Computed properties of Zr3WO8 (P1)

Zr3WO8 was derived from HfO2 (P21/c) by replacing 25% of the Hf by W in an ordered pattern, then replacing Hf by Zr.

How was it computed?
The geometry is from PBE (420 eV cutoff). Values from the machine-learned potential CHGNet 0.3.0 follow a separate relaxation.

Computing times, on virtual CPUs of a shared Intel Xeon (Granite Rapids) server
Method | k-points | One run
PBE | 6×6×6 | 2.3 min on 2 CPUs
HSE03 | 3×3×3 | 7 min on 1 CPU
CHGNet 0.3.0 | n/a | under 1 s on 1 CPU
One run is the wall time to compute the 12-atom cell from scratch, at fixed geometry with those k-points, plus any analysis of its bands, orbitals and charges, which differs between methods.

The density of states is a broadened average over interpolated bands, and can be 20% or more from the value at the Fermi level itself.

What does the calculation predict?
Formation energy (eV/atom): PBE gives −2.899
Volume per atom (Å³): PBE gives 11.63, CHGNet 0.3.0 gives 12.27
Bulk modulus (GPa): CHGNet 0.3.0 gives 165
Density of states within 0.4 eV of E_F (states/eV per atom): PBE gives 0.39

It has no band gap in PBE, and the states at the Fermi level are mainly W d.

What is known of its stability?
At 0 K, CHGNet 0.3.0 finds no imaginary vibration at the zone centre.

Where are the atoms?
The crystal is triclinic, P1 (No. 1), with a = 5.125 Å, b = 5.185 Å, c = 5.348 Å, α = 89.8°, β = 79.3°, γ = 88.9°. Its sites are O (0.423, 0.261, 0.022), (0.549, 0.754, 0.478), (0.554, 0.741, 0.989), (0.448, 0.252, 0.522), (0.074, 0.663, 0.639), (0.922, 0.161, 0.845), (0.956, 0.332, 0.339), (0.075, 0.823, 0.157); W (0.280, 0.543, 0.295); Zr (0.720, 0.054, 0.211), (0.721, 0.460, 0.709), (0.278, 0.956, 0.795).